Crystal record: Au3Hg2 (I4/mmm)

This crystal was derived from Au3Ag2 (I4/mmm) by replacing Ag by Hg.

Our DFT code relaxed the cell in r2SCAN, with our DFT code's soft PAW datasets, plane waves to 500 eV, Gaussian smearing of 0.1 eV. A copy was also relaxed with PBEsol (our DFT code) and the machine-learned potential PET-OMAD-S.

Computing times, on virtual CPUs of a shared Intel Xeon server
Method | k-points | One run
r2SCAN (our DFT code) | 13×13×13 | 2.8 min on 1 CPU
r2SCAN (VASP) | 13×13×13 | not given
PBEsol (our DFT code) | 13×13×13 | 2 min on 1 CPU
mBEEF (VASP) | 13×13×13 | not given
r2SCAN+SOC (our DFT code) | 13×13×13 | 1.7 min on 4 CPUs
HSE06 (our DFT code) | 11×11×11 | 59 s on 16 CPUs
PET-OMAD-S | n/a | under 1 s on 1 CPU
One run is the wall time to compute the 5-atom cell from scratch, at fixed geometry with those k-points, plus any analysis of its bands, orbitals and charges, which differs between methods.

A machine-learned potential finds that this structure, once disturbed, distorts and gains at least 68 meV per atom. The density of states is a broadened average over interpolated bands, and can be 20% or more from the value at the Fermi level itself.

The crystal is tetragonal (I4/mmm). Its primitive cell in extended XYZ format, in Å:
5
Lattice="0 -3.0488 0 -3.0488 0 0 1.5244 -1.5244 -10.2919" pbc="T T T"
Hg -1.524 -1.524 -2.102
Hg 0 -3.049 -8.19
Au 0 0 0
Au -1.524 -1.524 -6.117
Au 0 -3.049 -4.175

Property | r2SCAN | PBEsol | PET-OMAD-S
Formation energy (eV/atom) | 0.086 | 0.049 | 0.036
Volume per atom (Å³) | 19.13 | 18.42 | 18.35
Bulk modulus (GPa) | n/a | 127 | n/a
Density of states at E_F (states/eV per atom) | 0.31 | 0.31 | n/a
Highest phonon at Γ (cm⁻¹) | 113 | 125 | 127

It has no band gap in r2SCAN. It has none in HSE06 either.

At 0 K, r2SCAN finds no imaginary vibration at the zone centre, though PET-OMAD-S finds almost no stiffness against one strain. In r2SCAN it is unstable against its elements.